Cubic BeCuP from first principles

BeCuP was modelled from MgCuP (F-43m) by replacing Mg by Be.

The geometry is from HSE06 (VASP, 500 eV cutoff) under symmetry constraints. Single-point runs followed with G0W0@r2SCAN (VASP).

Computing times, on virtual CPUs of a shared Intel Xeon server
Method | k-points | One run
HSE06 (VASP) | 6×6×6 | not given
r2SCAN (VASP) | 9×9×9 | not given
TPSS (Quantum ESPRESSO) | 9×9×9 | 10 min on 1 CPU
TASK (GPAW) | 9×9×9 | not given
r2SCANh (VASP) | 5×5×5 | not given
G0W0@r2SCAN (VASP) | 6×6×6 | not given
evGW0@r2SCAN (VASP) | 5×5×5 | not given
RPA@r2SCAN (VASP) | n/a | not given
One run is the wall time to compute the 3-atom cell from scratch, at fixed geometry with those k-points, plus any analysis of its bands, orbitals and charges, which differs between methods. Semilocal runs correct the energies, forces and stresses of HSE06 (VASP) for a coarse k-mesh, and a single run's time leaves them out. The RPA's time for a cell covers about twenty starts of its program, on the primitive cell and several k-meshes, which count as one run.

The G0W0@r2SCAN gap is rough, as its basis and k-mesh aren't fully converged. The formation energy's elemental references include orthorhombic P.

data_BeCuP
_symmetry_space_group_name_H-M 'F-43m'
_symmetry_Int_Tables_number 216
_cell_length_a 5.347
_cell_length_b 5.347
_cell_length_c 5.347
_cell_angle_alpha 90
_cell_angle_beta 90
_cell_angle_gamma 90
loop_
_atom_site_label
_atom_site_fract_x
_atom_site_fract_y
_atom_site_fract_z
Be1 0 0 0
P1 0.25 0.25 0.25
Cu1 0 0 0.5

Property | HSE06 | G0W0@r2SCAN
Band gap (eV) | 1.41 | 1.15
Formation energy (eV/atom) | −0.180 | n/a
Volume per atom (Å³) | 12.74 | n/a

In HSE06 the gap is indirect; the valence edge is mainly P p and Cu d. The self-consistent evGW0@r2SCAN in the program VASP gives a band gap of 1.12 eV. All-electron AM05 in the program Elk disagrees on the band gap, giving 0.72 eV. PBEsol in the program VASP disagrees on the band gap, giving 0.75 eV.

At 0 K, PBEsol in the program VASP finds no imaginary vibration at the zone centre, though the machine-learned potential MACE-MPA-0+D3(BJ) finds it unstable, with imaginary vibration in a supercell of 24 atoms (down to 28i cm⁻¹). The RPA's numerical error is about 5 meV per atom in a crystal with a clear gap and 15 in one without, or at times three times that, so it doesn't resolve smaller differences. In RPA@r2SCAN (VASP), at the HSE06 geometry, this crystal's formation energy from the elements is −0.157 eV/atom.